Relaxed structures: Fe3Pt

Films of Fe3Pt with (111) faces were cut to different thicknesses. Each has the bulk's composition, and bare surfaces. The in-plane lattice was held at the bulk's, and all atoms relaxed.

The (111) surface of Fe3Pt (Pm-3m), 4.3 Å film, spin-polarized, relaxed in PBE (VASP):
8
Lattice="5.2845 0 0 -2.6423 4.5765 0 0 0 15.1574" pbc="T T F"
Fe 1.348 0.778 6.508
Fe 3.936 0.778 6.508
Fe 2.642 3.02 6.508
Pt 0 3.051 6.518
Pt 0 0 8.639
Fe 2.642 0.031 8.65
Fe 1.348 2.273 8.65
Fe 3.936 2.273 8.65

The (111) surface of Fe3Pt (Pm-3m), 6.5 Å film, spin-polarized, relaxed in PBE (VASP):
12
Lattice="5.2845 0 0 -2.6423 4.5765 0 0 0 17.3148" pbc="T T F"
Fe 1.341 0.774 6.51
Fe 3.944 0.774 6.51
Fe 2.642 3.028 6.51
Pt 0 3.051 6.485
Pt 0 0 8.657
Fe 2.642 0 8.657
Fe -1.321 2.288 8.657
Fe 1.321 2.288 8.657
Fe 0 1.548 10.805
Pt 2.642 1.526 10.829
Fe -1.302 3.802 10.805
Fe 1.302 3.802 10.805
